Relaxed structures: GaSb

In GaSb, every Sb atom was replaced by P or Bi. Each began in the structure of GaSb, and the atoms and the lattice relaxed within its symmetry.

GaBi (F-43m), relaxed in SCAN (GPAW):
{"group": "F-43m", "cell": {"a": 6.315}, "sites": [["Bi", "4d", 0.25, 0.25, 0.75], ["Ga", "4a", 0, 0, 0]]}

GaBi (F-43m), held on the lattice of GaSb, relaxed in r2SCAN (VASP):
{"group": "F-43m", "cell": {"a": 6.133}, "sites": [["Bi", "4d", 0.25, 0.25, 0.75], ["Ga", "4a", 0, 0, 0]]}

GaBi (F-43m), held on the lattice of GaSb, relaxed in SCAN (GPAW):
{"group": "F-43m", "cell": {"a": 6.107}, "sites": [["Bi", "4d", 0.25, 0.25, 0.75], ["Ga", "4a", 0, 0, 0]]}
